Orthorhombic SrPbTiSnO6 from first principles

SrPbTiSnO6 was modelled from Ba2TiSnO6 (Pm; itself made from BaTiO3 by substitution) by replacing 50% of the Ba by Sr in an ordered pattern, then replacing Ba by Pb.

We optimised the atoms and lattice with plane-wave LDA, keeping the symmetry. We then ran the hybrid HSE06 on the result. For comparison we relaxed it with the machine-learned potential MACE-MPA-0.

Computing times, on virtual CPUs of a shared Intel Xeon (Granite Rapids) server
Method | k-points | One run
LDA | 4×4×6 | 35 s on 1 CPU
r2SCAN | 4×4×6 | 92 s on 1 CPU
HSE06 | 3×3×3 | 2.3 min on 2 CPUs
MACE-MPA-0 | n/a | under 1 s on 1 CPU
One run is the wall time to compute the 10-atom cell from scratch, at fixed geometry with those k-points, plus any analysis of its bands, orbitals and charges, which differs between methods.

A machine-learned potential finds that this structure, once disturbed, distorts and gains at least 6 meV per atom. The HSE06 k-mesh misses a band edge, which was reached by a step of 0.54 eV along the LDA bands. Spin-orbit coupling is left out of the properties listed below, though the crystal holds Pb.

Orthorhombic, Pmm2 (No. 25), with a = 5.557 Å, b = 5.566 Å, c = 4.043 Å
O 4i (0.254, 0.260, 0.535), 1a (0, 0, 0.010), 1d (1/2, 1/2, 0.028)
Ti 1d (1/2, 1/2, 0.469)
Sn 1a (0, 0, 0.502)
Sr 1b (0, 1/2, 0.977)
Pb 1c (1/2, 0, 0.932)

Ti has 6 O at 1.78 to 2.26 Å; Sn has 6 O at 1.99 to 2.05 Å; Pb has 8 O at 2.56 to 2.81 Å.

At 0 K, LDA finds it unstable, with imaginary vibration at the zone centre (down to 70i cm⁻¹).

Property | LDA | HSE06 | MACE-MPA-0
Band gap (eV) | 2.78 | 4.14 | n/a
Formation energy (eV/atom) | −2.592 | n/a | −2.406
Volume per atom (Å³) | 12.51 | n/a | 13.44
Harmonic-mean hole mass (m_e) | 0.62 | n/a | n/a
Highest TO phonon at Γ (cm⁻¹) | 799 | n/a | 717

In LDA the valence edge is mainly O p and Pb s; the conduction edge is mainly Ti d.